Trigonal SnBi2P2I2 from first principles

The starting structure is that of MnBi2Te4 (R-3m), with Mn replaced by Sn and Te replaced by equal parts of P and I in one ordered arrangement.

Method
Quantum ESPRESSO relaxed the cell in PBE+D3(BJ), with SPMS 1.0 norm-conserving PBE pseudopotentials, cutoffs of 40 Ry for the orbitals and 160 Ry for the density, and Gaussian smearing of 0.1 eV.

Computing times, on virtual CPUs of a shared server
Method | k-points | One run
PBE+D3(BJ) (Quantum ESPRESSO) | 11×11×11 | 2.7 min on 8 CPUs
r2SCAN (VASP) | 11×11×11 | not given
One run is the wall time to compute the 7-atom cell from scratch, at fixed geometry with those k-points, plus any analysis of its bands, orbitals and charges, which differs between methods.

A machine-learned potential finds that this structure, once disturbed, distorts and gains at least 44 meV per atom. The density of states is a broadened average over interpolated bands, and can be 20% or more from the value at the Fermi level itself. The formation energy's elemental references include the I2 molecule and orthorhombic P.

Properties
Formation energy (eV/atom): PBE+D3(BJ) gives −0.101
Volume per atom (Å³): PBE+D3(BJ) gives 28.54
Density of states at E_F (states/eV per atom): PBE+D3(BJ) gives 0.58

It has no band gap in PBE+D3(BJ), and the states at the Fermi level are mainly Bi p, P p and I p.

Structure
The crystal is trigonal (R3m). Its primitive cell in fractional coordinates:
a, b, c = 3.95, 3.95, 14.962 Å; α, β, γ = 90°, 97.58°, 60°
P 0.7418 0.1291 0.6127
P 0.5772 0.7114 0.8658
Sn 0.9674 0.0163 0.9511
I 0.2979 0.8511 0.4468
I 0.4157 0.2921 0.1236
Bi 0.8595 0.5702 0.2893
Bi 0.1405 0.4297 0.7108